Computed properties of In3Al2PN3As (Pm)

This crystal was modelled from In3Al2N4As (R3m; itself made from InN by substitution) by replacing 25% of the N by P in an ordered pattern.

We optimised the atoms and lattice with plane-wave r2SCAN in VASP, keeping the symmetry. For comparison we relaxed it with PBEsol (VASP) and the machine-learned potential PET-OMAD-S.

Computing times, on virtual CPUs of a shared Intel Xeon server
Method | k-points | One run
r2SCAN (VASP) | 9×5×2 | 4.7 min on 16 CPUs
PBEsol (VASP) | 9×5×2 | 3.1 min on 8 CPUs
PET-OMAD-S | n/a | under 1 s on 1 CPU
One run is the wall time to compute the 20-atom cell from scratch, at fixed geometry with those k-points, plus any analysis of its bands, orbitals and charges, which differs between methods.

An atom moved by 1.3 Å as the cell relaxed, so its bonds may not be those that it was built with. The formation energy's elemental references include orthorhombic P.

The crystal is monoclinic (Pm). Its primitive cell in POSCAR format:
In3Al2PN3As
1.0
-1.8653 -3.2307 0
-5.7038 3.2931 -0.3887
1.0971 -0.6334 -14.6216
P N Al As In
2 6 4 2 6
Direct
0 0.1449 0.1077
0 0.8342 0.5641
0.5 0.6601 0.1246
0.5 0.3295 0.559
0 0.1885 0.767
0.5 0.6598 0.7664
0.5 0.9557 0.9412
0 0.6489 0.9614
0 0.9581 0.9689
0.5 0.6806 0.996
0 0.8076 0.4072
0.5 0.3282 0.4298
0.5 0.9945 0.3588
0 0.4716 0.3491
0.5 0.9714 0.1842
0 0.5111 0.1633
0 0.1972 0.6157
0.5 0.6322 0.6207
0.5 0.0026 0.7961
0 0.5233 0.8189

Formation energy (eV/atom): r2SCAN gives −0.343, PBEsol gives −0.219, PET-OMAD-S gives −0.217
Volume per atom (Å³): r2SCAN gives 18.05, PBEsol gives 17.95, PET-OMAD-S gives 17.96
Bulk modulus (GPa): PET-OMAD-S gives 88

It has no band gap in r2SCAN.

At 0 K, PET-OMAD-S finds no imaginary vibration in a supercell of 80 atoms.